Relaxed structures: SnGeSiO6

In SnGeSiO6, every Sn atom was replaced by Zr or Pb. Each began in the structure of SnGeSiO6, and the atoms and the lattice relaxed within its symmetry.

SnGeSiO6 (P2), unstable to distortion according to a learned potential, relaxed in PBE (GPAW):
{"group": "P2", "cell": {"a": 5.42, "b": 6.054, "c": 5.548, "beta": 118.42}, "sites": [["Ge", "1b", 0, 0.6729, 0.5], ["O", "2e", 0.165, 0.5105, 0.8001], ["O", "2e", 0.2298, 0.8407, 0.4403], ["O", "2e", 0.3986, 0.149, 0.2259], ["Si", "1d", 0.5, 0.9957, 0.5], ["Sn", "1c", 0.5, 0.331, 0]]}

PbGeSiO6 (P2), held on the lattice of SnGeSiO6, relaxed in PBE (GPAW):
{"group": "P2", "cell": {"a": 5.421, "b": 6.054, "c": 5.548, "beta": 118.42}, "sites": [["Ge", "1b", 0, 0.6676, 0.5], ["O", "2e", 0.133, 0.5085, 0.8037], ["O", "2e", 0.2615, 0.8445, 0.5126], ["O", "2e", 0.3475, 0.1513, 0.2207], ["Pb", "1c", 0.5, 0.3251, 0], ["Si", "1d", 0.5, 0.9988, 0.5]]}
